Relaxed structures: NbSSe

One point defect at a time was put into NbSSe: Nb vacancy (site 1 of 3); Nb vacancy (site 3 of 3); S interstitial. The perfect cell has 36 atoms. Its lattice was held, and the atoms relaxed.

NbSSe (P-6m2), relaxed in PBE+D3(BJ) (VASP):
{"group": "P-6m2", "cell": {"a": 3.361, "c": 23.795}, "sites": [["Nb", "1b", 0, 0, 0.5], ["Nb", "1c", "1/3", "2/3", 0], ["Nb", "2h", "1/3", "2/3", 0.2477], ["S", "2i", "2/3", "1/3", 0.1834], ["S", "2i", "2/3", "1/3", 0.3127], ["Se", "2g", 0, 0, 0.0716], ["Se", "2h", "1/3", "2/3", 0.4283]]}

A neutral Nb vacancy (site 1 of 3) in NbSSe (P-6m2), 36-atom cell, relaxed in PBE+D3(BJ) (VASP):
{"group": "P-62m", "cell": {"a": 5.821, "c": 23.795}, "sites": [["Nb", "2c", "1/3", "2/3", 0], ["Nb", "2e", 0, 0, 0.2437], ["Nb", "3g", 0, 0.3333, 0.5], ["Nb", "4h", "1/3", "2/3", 0.2449], ["S", "6i", 0, 0.6646, 0.18], ["S", "6i", 0, 0.6675, 0.3095], ["Se", "2e", 0, 0, 0.4282], ["Se", "4h", "1/3", "2/3", 0.4282], ["Se", "6i", 0, 0.3218, 0.0685]]}

A neutral Nb vacancy (site 3 of 3) in NbSSe (P-6m2), 36-atom cell, relaxed in PBE+D3(BJ) (VASP):
{"group": "P-62m", "cell": {"a": 5.821, "c": 23.795}, "sites": [["Nb", "2d", "1/3", "2/3", 0.5], ["Nb", "3f", 0, 0.6665, 0], ["Nb", "6i", 0, 0.6672, 0.2498], ["S", "6i", 0, 0.3337, 0.1854], ["S", "6i", 0, 0.3343, 0.3148], ["Se", "2e", 0, 0, 0.0716], ["Se", "4h", "1/3", "2/3", 0.0716], ["Se", "6i", 0, 0.6759, 0.431]]}

A neutral S interstitial in NbSSe (P-6m2), 36-atom cell, relaxed in PBE+D3(BJ) (VASP):
37
Lattice="0 -5.8209 0 -5.041 2.9104 0 0 0 -23.7951" pbc="T T T"
Nb -3.361 -3.8 -23.755
Nb 0 -3.8 -23.754
Nb -1.68 -0.89 -23.754
Se 0 -5.743 -22.059
Se -1.68 -2.832 -22.059
Se -3.361 0.078 -22.059
S -1.68 -4.814 -19.513
S -3.361 -1.905 -19.513
S -0.001 -1.904 -19.513
Nb -3.361 -3.848 -17.993
Nb -5.04 -0.937 -17.992
Nb -1.681 -0.937 -17.992
S -1.677 -4.819 -16.45
S -3.361 -1.912 -16.45
S -0.003 -1.908 -16.45
Se -5.014 -0.969 -13.783
Se -1.708 -0.969 -13.783
Se -3.361 1.887 -13.818
Nb -1.694 -2.934 -12.124
Nb -5.027 2.887 -12.124
Nb -3.361 0.004 -12.023
S -3.361 -3.683 -10.552
Se -0.224 -4.033 -10.332
Se -1.456 -1.122 -10.332
Se -3.361 0.102 -9.276
S -1.678 -4.736 -7.286
S -3.361 -1.829 -7.295
S -0.002 -1.825 -7.286
Nb -3.361 -3.773 -5.741
Nb -5.036 -0.855 -5.743
Nb -1.685 -0.855 -5.743
S -1.68 -4.739 -4.221
S -3.361 -1.829 -4.223
S 0 -1.828 -4.221
Se 0 -5.738 -1.659
Se -1.68 -2.828 -1.659
Se -3.361 0.082 -1.658
